Relaxed structures: Ge3N4

One point defect at a time was put into Ge3N4: N vacancy (site 1 of 2); Ge vacancy; N interstitial. The perfect cell has 28 atoms. Its lattice was held, and the atoms relaxed.

A neutral N interstitial in Ge3N4 (P63/m), 28-atom cell, spin-polarized, relaxed in PBEsol (GPAW):
29
Lattice="0 0 6.1961 8.0938 0 0 4.0469 7.0094 0" pbc="T T T"
Ge 5.443 1.325 0.909
Ge 2.275 1.762 0.947
N 4 2.411 0.918
N 6.893 2.464 0.939
Ge 4.316 4.225 0.937
N 10.589 4.579 0.851
N 6.613 6.929 0.963
N 5.41 0.402 2.504
N 1.405 2.276 2.504
Ge 7.741 2.921 2.504
N 8.065 4.739 2.504
N 5.143 4.783 2.504
Ge 9.876 5.02 2.504
Ge 6.649 5.918 2.504
N 10.685 6.694 2.504
N 6.613 6.929 4.046
Ge 5.443 1.325 4.1
Ge 2.275 1.762 4.062
N 4 2.411 4.091
N 6.893 2.464 4.07
Ge 4.316 4.225 4.072
N 10.589 4.579 4.158
N 5.594 0.239 5.602
N 1.314 2.066 5.602
Ge 7.794 2.954 5.602
N 5.133 4.833 5.602
N 8.047 4.774 5.602
Ge 9.773 5.383 5.602
Ge 6.621 5.938 5.602
